Computed properties of Cd3Zn2Se2Te3 (R3m)

The starting structure is that of CdTe (F-43m), with 2/5 of the Cd replaced by Zn and 2/5 of the Te replaced by Se in one ordered arrangement.

HSE06: hybrid DFT (our DFT code), gave the structure
r2SCAN: meta-GGA DFT (our DFT code), relaxed for itself
MACE-MPA-0: machine-learned potential, relaxed for itself

Computing times, on virtual CPUs of a shared AMD EPYC server
Method | k-points | One run
HSE06 (our DFT code) | 6×6×6 | 79 s on 12 CPUs
HSE06 (VASP) | 4×4×4 | not given
r2SCAN (our DFT code) | 6×6×6 | 2.3 min on 1 CPU
HISS (our DFT code) | 4×4×4 | 68 s on 4 CPUs
MACE-MPA-0 | n/a | under 1 s on 1 CPU
One run is the wall time to compute the 10-atom cell from scratch, at fixed geometry with those k-points, plus any analysis of its bands, orbitals and charges, which differs between methods. Semilocal runs correct the energies, forces and stresses of HSE06 (VASP) for a coarse k-mesh, and a single run's time leaves them out.

Spin-orbit coupling is left out of the properties listed below, though the crystal holds Te.

The crystal is trigonal (R3m). Its primitive cell in POSCAR format:
Cd3Zn2Se2Te3
1.0
-2.2015 3.8131 0
2.2015 3.8131 0
-2.2015 -1.271 -17.9898
Zn Se Cd Te
2 2 3 3
Direct
0.0012 0.9977 0.9965
0.1962 0.6076 0.4114
0.1505 0.699 0.5486
0.7522 0.4956 0.7434
0.5977 0.8045 0.2068
0.8015 0.397 0.5955
0.4029 0.1942 0.7912
0.952 0.096 0.1441
0.5455 0.9091 0.3636
0.3503 0.2993 0.949

At 0 K, PBEsol in our DFT code finds no imaginary vibration at the zone centre.

Band gap (eV): HSE06 gives 1.20, r2SCAN gives 0.81
Formation energy (eV/atom): HSE06 gives −0.666, r2SCAN gives −0.636, MACE-MPA-0 gives −0.548
Volume per atom (Å³): HSE06 gives 30.20, r2SCAN gives 29.94, MACE-MPA-0 gives 31.30
Bulk modulus (GPa): MACE-MPA-0 gives 41

In HSE06 the gap is direct; the valence edge is mainly Te p; the conduction edge is mainly Cd s, Se s and Te s. PBEsol in our DFT code disagrees on the band gap, giving 0.32 eV. Local-orbital PBEsol in the program SIESTA disagrees on the band gap, giving 0.37 eV.